Computed properties of Cr2CoB2 (Immm)

Cr2CoB2 was built from Mo2CoB2 (Immm) by replacing Mo by Cr.

We optimised the atoms and lattice with plane-wave r2SCAN in VASP, keeping the symmetry. We then ran RPA@r2SCAN (VASP) on the result. For comparison we relaxed it with the machine-learned potential PET-OMat-S.

Computing times, on virtual CPUs of a shared Intel Xeon server
Method | k-points | One run
r2SCAN (VASP) | 14×14×14 | not given
r2SCAN (GPAW) | 14×14×14 | 3.7 min on 8 CPUs
mBEEF (VASP) | 14×14×14 | not given
LAK (VASP) | 14×14×14 | not given
RPA@r2SCAN (VASP) | n/a | not given
PET-OMat-S | n/a | under 1 s on 1 CPU
One run is the wall time to compute the 5-atom cell from scratch, at fixed geometry with those k-points, plus any analysis of its bands, orbitals and charges, which differs between methods. The RPA's time for a cell covers about twenty starts of its program, on the primitive cell and several k-meshes, which count as one run.

The properties listed below are for a state with no moment on Co or Cr. The RPA's numerical error is about 5 meV per atom in a crystal with a clear gap and 15 in one without, or at times three times that, so it doesn't resolve smaller differences. Its formation energies count from magnetic elements whose own energies can be 0.1 to 0.2 eV per atom off. The density of states is a broadened average over interpolated bands, and can be 20% or more from the value at the Fermi level itself.

data_Cr2CoB2
_symmetry_space_group_name_H-M 'Immm'
_symmetry_Int_Tables_number 71
_cell_length_a 3.008
_cell_length_b 4.343
_cell_length_c 6.585
_cell_angle_alpha 90
_cell_angle_beta 90
_cell_angle_gamma 90
loop_
_atom_site_label
_atom_site_fract_x
_atom_site_fract_y
_atom_site_fract_z
B1 0 0.2994 0
Co1 0.5 0 0
Cr1 0 0 0.3004

Property | r2SCAN | RPA@r2SCAN | PET-OMat-S
Formation energy (eV/atom) | −0.235 | −0.337 | −0.405
Volume per atom (Å³) | 8.60 | n/a | 8.76
Bulk modulus (GPa) | n/a | n/a | 278
Density of states at E_F (states/eV per atom) | 0.69 | n/a | n/a

It has no band gap in r2SCAN, and the states at the Fermi level are mainly Cr d and Co d.

At 0 K, PET-OMat-S finds no imaginary vibration in a supercell of 40 atoms.